Relaxed structures: Zr4Al3C6

Shear strain was applied to Zr4Al3C6 between [0001] and [11-20]. The strain is the decrease of the right angle between them, in hundredths of a radian. Indices refer to the conventional cell of the ordered crystal (P63/mmc). Only the atoms relaxed in the strained cells.

Zr4Al3C6 (P63/mmc), relaxed in PBEsol (VASP):
{"group": "P6_3/mmc", "cell": {"a": 3.332, "c": 32.823}, "sites": [["Al", "2c", "1/3", "2/3", 0.25], ["Al", "4f", "1/3", "2/3", 0.6887], ["C", "2a", 0, 0, 0], ["C", "2d", "1/3", "2/3", 0.75], ["C", "4f", "1/3", "2/3", 0.1675], ["C", "4f", "1/3", "2/3", 0.5827], ["Zr", "4e", 0, 0, 0.1203], ["Zr", "4f", "1/3", "2/3", 0.0401]]}

Zr4Al3C6 (P63/mmc), +1.2% shear strain between [0001] and [11-20], relaxed in PBEsol (VASP):
{"group": "C2/c", "cell": {"a": 3.332, "b": 5.772, "c": 32.823, "beta": 90.69}, "sites": [["Al", "4e", 0, 0.3333, 0.75], ["Al", "8f", 0.0018, 0.3334, 0.1887], ["C", "4a", 0, 0, 0], ["C", "4e", 0, 0.3334, 0.25], ["C", "8f", 0.0005, 0.3334, 0.0827], ["C", "8f", 0.0011, 0.3333, 0.6675], ["Zr", "8f", 0.0008, 0.3333, 0.5401], ["Zr", "8f", 0.0023, 0.0001, 0.1203]]}

Zr4Al3C6 (P63/mmc), +2.4% shear strain between [0001] and [11-20], relaxed in PBEsol (VASP):
{"group": "C2/c", "cell": {"a": 3.333, "b": 5.772, "c": 32.825, "beta": 91.38}, "sites": [["Al", "4e", 0, 0.3333, 0.75], ["Al", "8f", 0.0035, 0.3336, 0.1887], ["C", "4a", 0, 0, 0], ["C", "4e", 0, 0.3335, 0.25], ["C", "8f", 0.001, 0.3335, 0.0827], ["C", "8f", 0.0021, 0.3331, 0.6675], ["Zr", "8f", 0.0015, 0.3333, 0.5401], ["Zr", "8f", 0.0046, 0.0002, 0.1203]]}

Zr4Al3C6 (P63/mmc), +3.6% shear strain between [0001] and [11-20], relaxed in PBEsol (VASP):
{"group": "C2/c", "cell": {"a": 3.333, "b": 5.772, "c": 32.828, "beta": 92.06}, "sites": [["Al", "4e", 0, 0.3332, 0.75], ["Al", "8f", 0.0053, 0.3339, 0.1887], ["C", "4a", 0, 0, 0], ["C", "4e", 0, 0.3337, 0.25], ["C", "8f", 0.0015, 0.3336, 0.0827], ["C", "8f", 0.0033, 0.3329, 0.6676], ["Zr", "8f", 0.0023, 0.3332, 0.5401], ["Zr", "8f", 0.0069, 0.0004, 0.1203]]}
